Relaxed structures: BN

In BN, every B atom was replaced by Al or Ga. Each began in the structure of BN, and the atoms and the lattice relaxed within its symmetry.

GaN (F-43m), relaxed in rev-vdW-DF2 (Quantum ESPRESSO):
{"group": "F-43m", "cell": {"a": 4.525}, "sites": [["Ga", "4a", 0, 0, 0], ["N", "4c", 0.25, 0.25, 0.25]]}
